Relaxed structures: Bi

A uniaxial stress strained pure Bi along [001]. Positive strain is tensile. The atoms and the rest of the lattice relaxed, so that the only stress is the imposed one.

Bi (Cmce), +1.5% uniaxial strain along [001], relaxed in PBEsol:
{"group": "Cmce", "cell": {"a": 11.267, "b": 6.629, "c": 6.633}, "sites": [["Bi", "8d", 0.2066, 0, 0], ["Bi", "8f", 0, 0.1781, 0.3316]]}

Bi (Cmce), +1.5% uniaxial strain along [001], relaxed in HSE06:
{"group": "Cmce", "cell": {"a": 11.281, "b": 6.735, "c": 6.671}, "sites": [["Bi", "8d", 0.2051, 0, 0], ["Bi", "8f", 0, 0.1868, 0.3437]]}

Bi (Cmce), +3% uniaxial strain along [001], relaxed in PBEsol:
{"group": "Cmce", "cell": {"a": 11.184, "b": 6.609, "c": 6.731}, "sites": [["Bi", "8d", 0.2066, 0, 0], ["Bi", "8f", 0, 0.1728, 0.3282]]}

Bi (Cmce), +3% uniaxial strain along [001], relaxed in HSE06:
{"group": "Cmce", "cell": {"a": 11.202, "b": 6.668, "c": 6.77}, "sites": [["Bi", "8d", 0.2038, 0, 0], ["Bi", "8f", 0, 0.1739, 0.3344]]}

Bi (Cmce), +4.5% uniaxial strain along [001], relaxed in PBEsol:
{"group": "Cmce", "cell": {"a": 11.087, "b": 6.598, "c": 6.829}, "sites": [["Bi", "8d", 0.2065, 0, 0], ["Bi", "8f", 0, 0.1662, 0.3247]]}

Bi (Cmce), +4.5% uniaxial strain along [001], relaxed in HSE06:
{"group": "Cmce", "cell": {"a": 11.16, "b": 6.61, "c": 6.868}, "sites": [["Bi", "8d", 0.2024, 0, 0], ["Bi", "8f", 0, 0.1688, 0.3312]]}

Bi (Cmce), +4.5% uniaxial strain along [001], other dimensions held, relaxed in PBEsol:
{"group": "Cmce", "cell": {"a": 11.342, "b": 6.66, "c": 6.829}, "sites": [["Bi", "8d", 0.2033, 0, 0], ["Bi", "8f", 0, 0.1728, 0.3303]]}

Bi (Cmce), +4.5% uniaxial strain along [001], other dimensions held, relaxed in HSE06:
{"group": "Cmce", "cell": {"a": 11.336, "b": 6.782, "c": 6.868}, "sites": [["Bi", "8d", 0.1996, 0, 0], ["Bi", "8f", 0, 0.1751, 0.3396]]}
